Relaxed structures: YScGaN3

In YScGaN3, every Ga atom was replaced by Al or In. Each began in the structure of YScGaN3, and the atoms and the lattice relaxed within its symmetry.

YScGaN3 (Imm2), unstable to distortion according to a learned potential, relaxed in PBE (our DFT code):
{"group": "Imm2", "cell": {"a": 3.228, "b": 4.712, "c": 9.597}, "sites": [["Ga", "2a", 0, 0, 0.0045], ["N", "2b", 0, 0.5, 0.0099], ["N", "2b", 0, 0.5, 0.3325], ["N", "2b", 0, 0.5, 0.6508], ["Sc", "2a", 0, 0, 0.6661], ["Y", "2a", 0, 0, 0.3362]]}

YScGaN3 (Imm2), unstable to distortion according to a learned potential, relaxed in optB88-vdW (CP2K):
{"group": "Imm2", "cell": {"a": 3.238, "b": 4.698, "c": 9.621}, "sites": [["Ga", "2a", 0, 0, 0.0052], ["N", "2b", 0, 0.5, 0.0099], ["N", "2b", 0, 0.5, 0.3304], ["N", "2b", 0, 0.5, 0.6517], ["Sc", "2a", 0, 0, 0.6662], ["Y", "2a", 0, 0, 0.3366]]}

YScAlN3 (Imm2), unstable to distortion according to a learned potential, relaxed in optB88-vdW (CP2K):
{"group": "Imm2", "cell": {"a": 3.163, "b": 4.679, "c": 9.518}, "sites": [["Al", "2a", 0, 0, 0.0023], ["N", "2b", 0, 0.5, 0.011], ["N", "2b", 0, 0.5, 0.3435], ["N", "2b", 0, 0.5, 0.6455], ["Sc", "2a", 0, 0, 0.6649], ["Y", "2a", 0, 0, 0.3329]]}

YScInN3 (Imm2), relaxed in optB88-vdW (CP2K):
{"group": "Imm2", "cell": {"a": 3.348, "b": 4.741, "c": 9.949}, "sites": [["In", "2a", 0, 0, 0.0029], ["N", "2b", 0, 0.5, 0.009], ["N", "2b", 0, 0.5, 0.3195], ["N", "2b", 0, 0.5, 0.6666], ["Sc", "2a", 0, 0, 0.6669], ["Y", "2a", 0, 0, 0.3352]]}

YScInN3 (Imm2), held on the lattice of YScGaN3, relaxed in r2SCAN (our DFT code):
{"group": "Imm2", "cell": {"a": 3.204, "b": 4.691, "c": 9.544}, "sites": [["In", "2a", 0, 0, 0.0005], ["N", "2b", 0, 0.5, 0.0103], ["N", "2b", 0, 0.5, 0.3247], ["N", "2b", 0, 0.5, 0.6634], ["Sc", "2a", 0, 0, 0.6666], ["Y", "2a", 0, 0, 0.3345]]}

YScInN3 (Imm2), held on the lattice of YScGaN3, relaxed in PBE (our DFT code):
{"group": "Imm2", "cell": {"a": 3.228, "b": 4.712, "c": 9.597}, "sites": [["In", "2a", 0, 0, 0.0007], ["N", "2b", 0, 0.5, 0.0101], ["N", "2b", 0, 0.5, 0.3231], ["N", "2b", 0, 0.5, 0.6647], ["Sc", "2a", 0, 0, 0.6668], ["Y", "2a", 0, 0, 0.3347]]}

YScInN3 (Imm2), held on the lattice of YScGaN3, relaxed in optB88-vdW (CP2K):
{"group": "Imm2", "cell": {"a": 3.239, "b": 4.698, "c": 9.621}, "sites": [["In", "2a", 0, 0, 0.0007], ["N", "2b", 0, 0.5, 0.0103], ["N", "2b", 0, 0.5, 0.3218], ["N", "2b", 0, 0.5, 0.6655], ["Sc", "2a", 0, 0, 0.6668], ["Y", "2a", 0, 0, 0.3349]]}
